Relaxed structures: Cd5ZnS2Te4

In Cd5ZnS2Te4, every Cd atom was replaced by Mg or Hg. Each began in the structure of Cd5ZnS2Te4, and the atoms and the lattice relaxed within its symmetry.

Cd5ZnS2Te4 (P3m1), relaxed in r2SCAN+SOC (our DFT code):
{"group": "P3m1", "cell": {"a": 4.42, "c": 21.729}, "sites": [["Cd", "1a", 0, 0, 0.5116], ["Cd", "1b", "1/3", "2/3", 0.149], ["Cd", "1b", "1/3", "2/3", 0.6598], ["Cd", "1c", "2/3", "1/3", 0.3308], ["Cd", "1c", "2/3", "1/3", 0.8417], ["S", "1a", 0, 0, 0.1176], ["S", "1a", 0, 0, 0.6283], ["Te", "1b", "1/3", "2/3", 0.2793], ["Te", "1b", "1/3", "2/3", 0.7901], ["Te", "1c", "2/3", "1/3", 0.4601], ["Te", "1c", "2/3", "1/3", 0.9713], ["Zn", "1a", 0, 0, 0.0103]]}

Cd5ZnS2Te4 (P3m1), relaxed in AM05 (SIESTA):
{"group": "P3m1", "cell": {"a": 4.378, "c": 21.544}, "sites": [["Cd", "1a", 0, 0, 0.5122], ["Cd", "1b", "1/3", "2/3", 0.1484], ["Cd", "1b", "1/3", "2/3", 0.6593], ["Cd", "1c", "2/3", "1/3", 0.3307], ["Cd", "1c", "2/3", "1/3", 0.8415], ["S", "1a", 0, 0, 0.118], ["S", "1a", 0, 0, 0.6286], ["Te", "1b", "1/3", "2/3", 0.2791], ["Te", "1b", "1/3", "2/3", 0.7899], ["Te", "1c", "2/3", "1/3", 0.4602], ["Te", "1c", "2/3", "1/3", 0.9713], ["Zn", "1a", 0, 0, 0.0107]]}

Mg5ZnS2Te4 (P3m1), relaxed in r2SCAN (our DFT code):
{"group": "P3m1", "cell": {"a": 4.333, "c": 21.411}, "sites": [["Mg", "1a", 0, 0, 0.5132], ["Mg", "1b", "1/3", "2/3", 0.1496], ["Mg", "1b", "1/3", "2/3", 0.6572], ["Mg", "1c", "2/3", "1/3", 0.3313], ["Mg", "1c", "2/3", "1/3", 0.8387], ["S", "1a", 0, 0, 0.1214], ["S", "1a", 0, 0, 0.6275], ["Te", "1b", "1/3", "2/3", 0.2802], ["Te", "1b", "1/3", "2/3", 0.7876], ["Te", "1c", "2/3", "1/3", 0.4616], ["Te", "1c", "2/3", "1/3", 0.9695], ["Zn", "1a", 0, 0, 0.0123]]}

Mg5ZnS2Te4 (P3m1), relaxed in r2SCAN+SOC (our DFT code):
{"group": "P3m1", "cell": {"a": 4.333, "c": 21.412}, "sites": [["Mg", "1a", 0, 0, 0.5132], ["Mg", "1b", "1/3", "2/3", 0.1496], ["Mg", "1b", "1/3", "2/3", 0.6572], ["Mg", "1c", "2/3", "1/3", 0.3313], ["Mg", "1c", "2/3", "1/3", 0.8387], ["S", "1a", 0, 0, 0.1214], ["S", "1a", 0, 0, 0.6275], ["Te", "1b", "1/3", "2/3", 0.2802], ["Te", "1b", "1/3", "2/3", 0.7876], ["Te", "1c", "2/3", "1/3", 0.4616], ["Te", "1c", "2/3", "1/3", 0.9695], ["Zn", "1a", 0, 0, 0.0123]]}

Mg5ZnS2Te4 (P3m1), relaxed in AM05 (SIESTA):
{"group": "P3m1", "cell": {"a": 4.35, "c": 21.406}, "sites": [["Mg", "1a", 0, 0, 0.5127], ["Mg", "1b", "1/3", "2/3", 0.1481], ["Mg", "1b", "1/3", "2/3", 0.6579], ["Mg", "1c", "2/3", "1/3", 0.3304], ["Mg", "1c", "2/3", "1/3", 0.8399], ["S", "1a", 0, 0, 0.1206], ["S", "1a", 0, 0, 0.6281], ["Te", "1b", "1/3", "2/3", 0.2791], ["Te", "1b", "1/3", "2/3", 0.7888], ["Te", "1c", "2/3", "1/3", 0.4613], ["Te", "1c", "2/3", "1/3", 0.9709], ["Zn", "1a", 0, 0, 0.0122]]}

Hg5ZnS2Te4 (P3m1), relaxed in r2SCAN+SOC (our DFT code):
{"group": "P3m1", "cell": {"a": 4.429, "c": 21.721}, "sites": [["Hg", "1a", 0, 0, 0.5113], ["Hg", "1b", "1/3", "2/3", 0.1492], ["Hg", "1b", "1/3", "2/3", 0.661], ["Hg", "1c", "2/3", "1/3", 0.3311], ["Hg", "1c", "2/3", "1/3", 0.8429], ["S", "1a", 0, 0, 0.1164], ["S", "1a", 0, 0, 0.6277], ["Te", "1b", "1/3", "2/3", 0.2793], ["Te", "1b", "1/3", "2/3", 0.7909], ["Te", "1c", "2/3", "1/3", 0.4593], ["Te", "1c", "2/3", "1/3", 0.9714], ["Zn", "1a", 0, 0, 0.0096]]}

Hg5ZnS2Te4 (P3m1), relaxed in AM05 (SIESTA):
{"group": "P3m1", "cell": {"a": 4.394, "c": 21.427}, "sites": [["Hg", "1a", 0, 0, 0.5105], ["Hg", "1b", "1/3", "2/3", 0.1484], ["Hg", "1b", "1/3", "2/3", 0.6601], ["Hg", "1c", "2/3", "1/3", 0.3303], ["Hg", "1c", "2/3", "1/3", 0.8416], ["S", "1a", 0, 0, 0.1185], ["S", "1a", 0, 0, 0.6277], ["Te", "1b", "1/3", "2/3", 0.28], ["Te", "1b", "1/3", "2/3", 0.791], ["Te", "1c", "2/3", "1/3", 0.4594], ["Te", "1c", "2/3", "1/3", 0.9714], ["Zn", "1a", 0, 0, 0.0112]]}

Hg5ZnS2Te4 (P3m1), held on the lattice of Cd5ZnS2Te4, relaxed in r2SCAN (our DFT code):
{"group": "P3m1", "cell": {"a": 4.421, "c": 21.729}, "sites": [["Hg", "1a", 0, 0, 0.5115], ["Hg", "1b", "1/3", "2/3", 0.1488], ["Hg", "1b", "1/3", "2/3", 0.6613], ["Hg", "1c", "2/3", "1/3", 0.331], ["Hg", "1c", "2/3", "1/3", 0.8434], ["S", "1a", 0, 0, 0.116], ["S", "1a", 0, 0, 0.6279], ["Te", "1b", "1/3", "2/3", 0.2788], ["Te", "1b", "1/3", "2/3", 0.7909], ["Te", "1c", "2/3", "1/3", 0.4592], ["Te", "1c", "2/3", "1/3", 0.9718], ["Zn", "1a", 0, 0, 0.0095]]}

Hg5ZnS2Te4 (P3m1), held on the lattice of Cd5ZnS2Te4, relaxed in r2SCAN+SOC (our DFT code):
{"group": "P3m1", "cell": {"a": 4.42, "c": 21.729}, "sites": [["Hg", "1a", 0, 0, 0.5114], ["Hg", "1b", "1/3", "2/3", 0.1492], ["Hg", "1b", "1/3", "2/3", 0.6611], ["Hg", "1c", "2/3", "1/3", 0.3312], ["Hg", "1c", "2/3", "1/3", 0.843], ["S", "1a", 0, 0, 0.1163], ["S", "1a", 0, 0, 0.6276], ["Te", "1b", "1/3", "2/3", 0.2792], ["Te", "1b", "1/3", "2/3", 0.7908], ["Te", "1c", "2/3", "1/3", 0.4592], ["Te", "1c", "2/3", "1/3", 0.9714], ["Zn", "1a", 0, 0, 0.0096]]}

Hg5ZnS2Te4 (P3m1), held on the lattice of Cd5ZnS2Te4, relaxed in AM05 (SIESTA):
{"group": "P3m1", "cell": {"a": 4.378, "c": 21.545}, "sites": [["Hg", "1a", 0, 0, 0.5107], ["Hg", "1b", "1/3", "2/3", 0.1489], ["Hg", "1b", "1/3", "2/3", 0.6604], ["Hg", "1c", "2/3", "1/3", 0.3307], ["Hg", "1c", "2/3", "1/3", 0.8419], ["S", "1a", 0, 0, 0.1182], ["S", "1a", 0, 0, 0.6273], ["Te", "1b", "1/3", "2/3", 0.2797], ["Te", "1b", "1/3", "2/3", 0.7906], ["Te", "1c", "2/3", "1/3", 0.4591], ["Te", "1c", "2/3", "1/3", 0.9711], ["Zn", "1a", 0, 0, 0.0114]]}
